Relaxed structures: Mo2S2SeTe

The amount of I in Mo2S2SeTe was varied, by putting it in place of one Te atom in cells of 54 and 24 atoms. In each cell the atoms and the lattice relaxed.

I substituting for Te in Mo2S2SeTe (P3m1), 11.1% I, relaxed in rVV10:
{"group": "R3m", "cell": {"a": 10.025, "c": 39.228}, "sites": [["I", "3a", 0, 0, 0.4054], ["Mo", "3a", 0, 0, 0.1995], ["Mo", "3a", 0, 0, 0.5329], ["Mo", "3a", 0, 0, 0.8662], ["Mo", "9b", 0.1077, 0.5539, 0.6868], ["Mo", "9b", 0.1089, 0.5545, 0.0205], ["Mo", "9b", 0.1106, 0.5553, 0.3536], ["Mo", "18c", 0, 0.3332, 0.1995], ["S", "3a", 0, 0, 0.3161], ["S", "3a", 0, 0, 0.6487], ["S", "3a", 0, 0, 0.9823], ["S", "9b", 0.1109, 0.5554, 0.2384], ["S", "9b", 0.1109, 0.5555, 0.5717], ["S", "9b", 0.1111, 0.5556, 0.905], ["S", "18c", 0.0016, 0.3336, 0.3151], ["Se", "9b", 0.1111, 0.2221, 0.4894], ["Se", "9b", 0.1111, 0.2222, 0.8227], ["Se", "9b", 0.1111, 0.2222, 0.156], ["Te", "3a", 0, 0, 0.0697], ["Te", "3a", 0, 0, 0.737], ["Te", "18c", 0.0015, 0.3334, 0.737]]}

I substituting for Te in Mo2S2SeTe (P3m1), 25% I, relaxed in rVV10:
{"group": "P3m1", "cell": {"a": 6.681, "c": 13.09}, "sites": [["I", "1a", 0, 0, 0.8855], ["Mo", "1a", 0, 0, 0.2651], ["Mo", "1b", "1/3", "2/3", 0.7268], ["Mo", "3d", 0.0002, 0.5001, 0.2652], ["Mo", "3d", 0.3333, 0.1666, 0.727], ["S", "1a", 0, 0, 0.613], ["S", "1b", "1/3", "2/3", 0.3817], ["S", "3d", 0.3333, 0.1666, 0.3816], ["S", "3d", 0.5018, 0.0035, 0.6119], ["Se", "1b", "1/3", "2/3", 0.1348], ["Se", "3d", 0.3335, 0.1667, 0.1349], ["Te", "3d", 0.0008, 0.5004, 0.8771]]}
